Relaxed structures from a DFT study of N on O's site in Ga2O3 (C2/m); threefold (two tetrahedral Ga neighbors) O site, N relaxed off the site

They can include metastable forms, forms that only their symmetry keeps from distorting, and reference structures, such as a clean host or a free molecule. Many lattices were held, and may come from another functional.

A supercell with the defect (36 Ga, 1 N and 53 O atoms, charge +1), relaxed in r2SCAN:
90
Lattice="0 9.1397 0 7.5287 4.5699 -5.651 -10.8849 0 -5.6579" pbc="T T T"
O -3.639 9.14 -9.952
O -3.63 6.096 -9.931
O -3.63 12.184 -9.931
Ga -2.645 4.57 -9.63
Ga -2.648 7.624 -9.637
Ga -2.648 10.656 -9.637
O -5.909 4.571 -9.107
O -5.907 7.627 -9.095
O 0.198 9.142 -9.093
O -5.905 10.655 -9.095
O 0.24 6.075 -9.036
O 0.239 12.207 -9.037
O -2.203 7.627 -7.856
O -2.203 10.653 -7.856
O -2.208 4.57 -7.848
Ga -5.464 4.57 -7.324
Ga -5.462 7.625 -7.313
Ga 0.678 9.142 -7.315
Ga -5.462 10.656 -7.313
Ga 0.675 12.176 -7.25
Ga 0.675 6.109 -7.249
O -4.478 3.044 -7.027
O -4.478 6.098 -7.027
O 1.689 7.631 -7.018
O -4.47 9.141 -6.981
O 1.688 10.654 -7.017
Ga -8.679 1.522 -6.706
Ga -2.584 3.033 -6.718
Ga -8.664 4.57 -6.691
Ga 3.65 4.571 -6.66
Ga -2.584 6.107 -6.718
Ga -8.679 7.619 -6.707
Ga 3.615 7.63 -6.704
Ga -2.555 9.14 -6.688
Ga 3.615 10.653 -6.704
N 1.613 4.573 -6.46
O -6.805 1.528 -6.003
O -0.72 3.029 -6.002
O -6.8 4.571 -6.015
O 5.514 4.571 -6.004
O -0.721 6.114 -6.002
O -6.805 7.614 -6.003
O 5.514 7.63 -6.021
O -0.662 9.141 -6.003
O 5.514 10.653 -6.022
O -8.84 3.039 -5.304
O -2.777 4.571 -5.299
O -8.841 6.102 -5.305
O 3.511 6.146 -5.283
O -2.729 7.621 -5.274
O -8.842 9.141 -5.291
O 3.443 9.141 -5.3
O -2.729 10.66 -5.275
O 3.512 12.135 -5.282
O 1.28 4.57 -4.933
Ga -0.947 4.571 -4.67
Ga -6.969 3.039 -4.587
Ga -6.969 6.103 -4.587
Ga 5.364 6.105 -4.588
Ga -0.831 7.623 -4.608
Ga -6.979 9.141 -4.589
Ga 5.333 9.141 -4.608
Ga -0.83 10.659 -4.609
Ga 5.365 12.176 -4.589
O -5.07 3.04 -4.269
O -5.071 6.103 -4.269
O 1.1 7.616 -4.303
O 1.099 10.665 -4.303
O -5.087 9.142 -4.187
Ga -4.07 1.522 -3.982
Ga 2.167 2.986 -4.036
Ga -4.103 4.571 -3.982
Ga 2.168 6.156 -4.035
Ga -4.071 7.621 -3.982
Ga 2.098 9.141 -3.996
O -1.062 3.086 -3.462
O -1.06 6.056 -3.463
O -1.164 9.141 -3.439
O 2.52 3.076 -2.256
O 2.521 6.064 -2.255
O -3.617 1.511 -2.198
O -3.561 4.572 -2.226
O -3.619 7.632 -2.198
O 2.564 9.14 -2.215
Ga -0.674 3.054 -1.659
Ga -0.672 6.087 -1.66
Ga -0.684 9.141 -1.664
O 0.309 1.524 -1.383
O 0.337 4.57 -1.422
O 0.309 7.618 -1.384

A supercell with the defect (64 Ga, 1 N and 95 O atoms, charge +1), relaxed in r2SCAN:
160
Lattice="0 -12.1863 0 10.8849 0 5.6579 -2.7817 -6.0931 11.3065" pbc="T T T"
O -0.267 -10.658 1.379
O -0.283 -7.611 1.37
O -0.283 -4.574 1.37
O -0.268 -1.527 1.379
Ga 0.717 -12.186 1.678
Ga 0.714 -9.127 1.67
Ga 0.715 -6.093 1.672
Ga 0.714 -3.058 1.669
O 3.58 -7.617 2.214
O 3.58 -4.57 2.214
O 3.627 -10.685 2.276
O 3.628 -1.502 2.276
O 1.149 -12.186 3.461
O 1.162 -9.13 3.451
O 1.173 -6.093 3.453
O 1.162 -3.056 3.451
Ga 4.042 -7.61 3.994
Ga 4.042 -4.576 3.994
Ga 4.042 -10.648 4.064
Ga 4.041 -1.539 4.065
O 5.048 -9.123 4.297
O 5.047 -6.093 4.278
O 5.048 -3.063 4.297
Ga 0.774 -13.726 4.593
Ga 7.012 -12.186 4.648
Ga 0.775 -10.646 4.592
Ga 6.974 -9.123 4.601
Ga 0.808 -7.61 4.615
Ga 6.962 -6.093 4.603
Ga 0.808 -4.575 4.615
Ga 6.975 -3.063 4.601
N 4.973 -12.186 4.851
O 2.64 -13.726 5.304
O 8.879 -12.186 5.297
O 2.641 -10.646 5.304
O 8.871 -9.126 5.287
O 2.701 -7.617 5.304
O 8.856 -6.093 5.292
O 2.701 -4.569 5.304
O 8.871 -3.059 5.287
O 0.579 -12.186 6.011
O 6.871 -10.612 6.024
O 0.633 -9.137 6.028
O 6.797 -7.61 6.007
O 0.644 -6.093 6.023
O 6.797 -4.575 6.007
O 0.633 -3.049 6.028
O 6.871 -1.573 6.024
O 4.639 -12.185 6.376
Ga 2.413 -12.186 6.635
Ga 8.728 -10.649 6.709
Ga 2.527 -9.131 6.7
Ga 8.692 -7.61 6.695
Ga 2.53 -6.093 6.709
Ga 8.692 -4.576 6.695
Ga 2.527 -3.055 6.7
Ga 8.727 -1.537 6.709
O -1.712 -13.722 7.032
O -1.712 -10.65 7.032
O 4.457 -9.135 7.001
O -1.703 -7.611 7.041
O 4.444 -6.092 7.03
O -1.703 -4.575 7.041
O 4.458 -3.049 7.001
Ga -0.707 -15.24 7.332
Ga 5.522 -13.774 7.265
Ga -0.748 -12.186 7.334
Ga 5.522 -10.596 7.265
Ga -0.707 -9.132 7.332
Ga 5.453 -7.604 7.309
Ga -0.696 -6.093 7.332
Ga 5.453 -4.581 7.308
O 2.301 -13.669 7.84
O 2.302 -10.702 7.84
O 8.339 -12.186 7.851
O 8.335 -9.13 7.862
O 2.189 -7.621 7.872
O 8.327 -6.093 7.86
O 2.188 -4.564 7.872
O 8.335 -3.056 7.862
O 5.858 -13.676 9.044
O 5.857 -10.696 9.044
O -0.195 -15.229 9.101
O -0.195 -12.186 9.087
O -0.194 -9.142 9.101
O 5.907 -7.619 9.09
O -0.204 -6.093 9.109
O 5.908 -4.566 9.09
Ga 2.658 -13.707 9.648
Ga 8.781 -12.186 9.633
Ga 2.658 -10.665 9.648
Ga 8.785 -9.127 9.641
Ga 8.787 -6.093 9.64
Ga 8.785 -3.06 9.641
Ga 2.648 -7.614 9.652
Ga 2.648 -4.571 9.652
O 3.645 -15.234 9.925
O 9.764 -13.715 9.933
O 3.663 -12.186 9.89
O 9.765 -10.658 9.932
O 3.645 -9.138 9.925
O 9.783 -7.612 9.947
O 9.783 -4.575 9.947
O 3.642 -6.093 9.956
Ga 5.548 -15.235 10.249
Ga 5.548 -9.137 10.249
Ga -0.56 -16.753 10.27
Ga -0.56 -13.706 10.262
Ga 5.554 -12.186 10.266
Ga -0.56 -10.665 10.263
Ga -0.559 -7.619 10.27
Ga 5.558 -6.093 10.256
O 7.43 -15.226 10.933
O 7.436 -12.186 10.933
O 7.43 -9.147 10.933
O 7.443 -6.093 10.948
O 1.326 -16.758 10.982
O 1.325 -13.708 10.952
O 1.325 -10.664 10.952
O 1.326 -7.614 10.982
O 5.386 -13.71 11.64
O 5.386 -10.662 11.64
O -0.72 -15.24 11.679
O -0.732 -12.186 11.662
O -0.72 -9.132 11.679
O 5.387 -7.615 11.661
O -0.723 -6.093 11.685
O 5.387 -4.571 11.661
Ga 7.27 -13.716 12.349
Ga 7.27 -10.658 12.349
Ga 1.159 -15.241 12.382
Ga 1.154 -12.187 12.357
Ga 1.16 -9.132 12.382
Ga 7.274 -7.612 12.353
Ga 1.154 -6.093 12.378
Ga 7.274 -4.575 12.354
O 3.069 -15.232 12.686
O 3.068 -12.187 12.667
O 3.069 -9.141 12.686
O 3.053 -6.093 12.762
Ga 4.062 -16.754 12.977
Ga 4.06 -13.708 12.97
Ga 4.06 -10.665 12.97
Ga 4.062 -7.619 12.977
O 6.912 -15.238 13.513
O 6.924 -12.186 13.507
O 6.912 -9.135 13.513
O 6.912 -6.093 13.522
O 4.538 -13.705 14.743
O 4.538 -10.667 14.743
O 4.473 -16.771 14.77
O 4.473 -7.601 14.77
Ga 7.421 -15.227 15.284
Ga 7.408 -12.186 15.287
Ga 7.421 -9.144 15.284
Ga 7.431 -6.093 15.287
O 8.418 -16.751 15.582
O 8.419 -13.704 15.57
O 8.419 -10.667 15.57
O 8.419 -7.621 15.582

A supercell with the defect (36 Ga, 1 N and 53 O atoms, charge +1), relaxed in HSE06:
90
Lattice="0 9.1259 0 7.529 4.563 -5.6313 -10.8985 0 -5.6559" pbc="T T T"
O -3.637 6.086 -9.922
O -3.645 9.126 -9.941
O -3.637 12.166 -9.922
Ga -2.662 4.563 -9.62
Ga -2.664 7.612 -9.628
Ga -2.664 10.64 -9.628
O -5.898 4.563 -9.092
O -5.895 7.615 -9.081
O 0.216 9.127 -9.072
O -5.894 10.638 -9.081
O 0.26 6.062 -9.01
O 0.259 12.191 -9.011
O -2.227 7.615 -7.85
O -2.227 10.637 -7.85
O -2.234 4.563 -7.842
Ga -5.463 4.563 -7.312
Ga -5.462 7.614 -7.301
Ga 0.684 9.127 -7.297
Ga -5.461 10.64 -7.301
Ga 0.683 6.096 -7.226
Ga 0.683 12.158 -7.227
O -4.485 3.039 -7.016
O -4.486 6.089 -7.016
O 1.684 7.618 -6.998
O -4.477 9.127 -6.975
O 1.684 10.637 -6.998
Ga -8.688 1.519 -6.707
Ga -2.589 3.028 -6.715
Ga -8.671 4.563 -6.693
Ga 3.649 4.564 -6.651
Ga -2.59 6.099 -6.715
Ga -8.688 7.607 -6.706
Ga 3.615 7.617 -6.693
Ga -2.56 9.126 -6.683
Ga 3.615 10.636 -6.694
N 1.613 4.564 -6.426
O -6.815 1.526 -6.01
O -0.724 3.028 -6
O -6.811 4.564 -6.024
O 5.512 4.564 -6.002
O -0.725 6.1 -6
O -6.815 7.602 -6.009
O 5.516 7.618 -6.019
O -0.667 9.127 -6.004
O 5.516 10.635 -6.019
O -8.845 3.032 -5.294
O -2.781 4.563 -5.283
O -8.845 6.093 -5.295
O 3.517 6.138 -5.263
O -2.729 7.608 -5.26
O -8.846 9.126 -5.28
O 3.447 9.126 -5.279
O -2.729 10.644 -5.261
O 3.518 12.113 -5.262
O 1.295 4.562 -4.94
Ga -0.961 4.563 -4.661
Ga -6.975 3.032 -4.582
Ga -6.975 6.095 -4.583
Ga 5.37 6.096 -4.575
Ga -0.831 7.609 -4.6
Ga -6.983 9.127 -4.583
Ga 5.339 9.126 -4.595
Ga -0.831 10.643 -4.601
Ga 5.37 12.157 -4.575
O -5.075 3.034 -4.275
O -5.075 6.093 -4.275
O 1.104 7.603 -4.301
O 1.104 10.648 -4.3
O -5.085 9.127 -4.207
Ga -4.082 1.519 -3.987
Ga 2.169 2.974 -4.034
Ga -4.119 4.564 -3.985
Ga 2.169 6.152 -4.033
Ga -4.083 7.608 -3.987
Ga 2.093 9.126 -3.994
O -1.041 3.083 -3.457
O -1.04 6.043 -3.457
O -1.142 9.126 -3.433
O 2.504 3.072 -2.26
O 2.505 6.055 -2.259
O -3.642 1.507 -2.205
O -3.585 4.564 -2.233
O -3.644 7.62 -2.205
O 2.548 9.126 -2.217
Ga -0.661 3.05 -1.657
Ga -0.66 6.076 -1.657
Ga -0.674 9.126 -1.661
O 0.311 1.521 -1.379
O 0.339 4.563 -1.41
O 0.311 7.606 -1.379

A supercell with the defect (36 Ga, 1 N and 53 O atoms, charge +1), relaxed in PBEsol:
90
Lattice="0 9.148 0 7.5225 4.574 -5.6366 -10.8866 0 -5.6577" pbc="T T T"
O -3.633 6.101 -9.923
O -3.642 9.148 -9.946
O -3.633 12.195 -9.923
Ga -2.653 4.574 -9.621
Ga -2.656 7.63 -9.629
Ga -2.656 10.666 -9.628
O -5.92 4.575 -9.101
O -5.916 7.634 -9.088
O 0.188 9.15 -9.081
O -5.914 10.664 -9.088
O 0.231 6.08 -9.023
O 0.23 12.219 -9.024
O -2.199 7.633 -7.851
O -2.198 10.662 -7.852
O -2.202 4.574 -7.843
Ga -5.462 4.575 -7.321
Ga -5.459 7.632 -7.31
Ga 0.681 9.15 -7.307
Ga -5.459 10.665 -7.31
Ga 0.683 6.109 -7.241
Ga 0.683 12.191 -7.242
O -4.479 3.047 -7.026
O -4.479 6.103 -7.026
O 1.687 7.637 -7.013
O -4.472 9.149 -6.974
O 1.687 10.663 -7.012
Ga -8.678 1.522 -6.71
Ga -2.583 3.036 -6.719
Ga -8.661 4.574 -6.692
Ga 3.644 4.574 -6.659
Ga -2.583 6.112 -6.719
Ga -8.678 7.626 -6.709
Ga 3.614 7.636 -6.7
Ga -2.555 9.148 -6.688
Ga 3.614 10.661 -6.701
N 1.614 4.576 -6.44
O -6.804 1.529 -6.002
O -0.718 3.031 -5.998
O -6.798 4.574 -6.014
O 5.51 4.574 -5.995
O -0.719 6.119 -5.998
O -6.804 7.621 -6.001
O 5.514 7.636 -6.011
O -0.661 9.148 -5.998
O 5.514 10.661 -6.012
O -8.839 3.04 -5.306
O -2.777 4.575 -5.299
O -8.84 6.108 -5.307
O 3.51 6.153 -5.278
O -2.729 7.627 -5.274
O -8.842 9.149 -5.294
O 3.442 9.148 -5.294
O -2.729 10.67 -5.275
O 3.511 12.142 -5.277
O 1.283 4.573 -4.944
Ga -0.948 4.575 -4.664
Ga -6.968 3.041 -4.583
Ga -6.968 6.109 -4.584
Ga 5.362 6.11 -4.579
Ga -0.83 7.628 -4.602
Ga -6.978 9.149 -4.586
Ga 5.331 9.149 -4.597
Ga -0.829 10.668 -4.603
Ga 5.363 12.188 -4.579
O -5.068 3.042 -4.272
O -5.068 6.107 -4.271
O 1.102 7.622 -4.299
O 1.101 10.672 -4.298
O -5.086 9.15 -4.178
Ga -4.071 1.524 -3.984
Ga 2.17 2.982 -4.03
Ga -4.106 4.575 -3.983
Ga 2.171 6.165 -4.028
Ga -4.072 7.627 -3.984
Ga 2.097 9.147 -3.992
O -1.062 3.088 -3.461
O -1.061 6.061 -3.461
O -1.169 9.149 -3.439
O 2.529 3.078 -2.254
O 2.53 6.07 -2.252
O -3.604 1.513 -2.204
O -3.549 4.574 -2.232
O -3.607 7.636 -2.204
O 2.574 9.147 -2.214
Ga -0.666 3.056 -1.661
Ga -0.665 6.092 -1.661
Ga -0.68 9.148 -1.667
O 0.311 1.524 -1.386
O 0.343 4.574 -1.43
O 0.311 7.625 -1.386
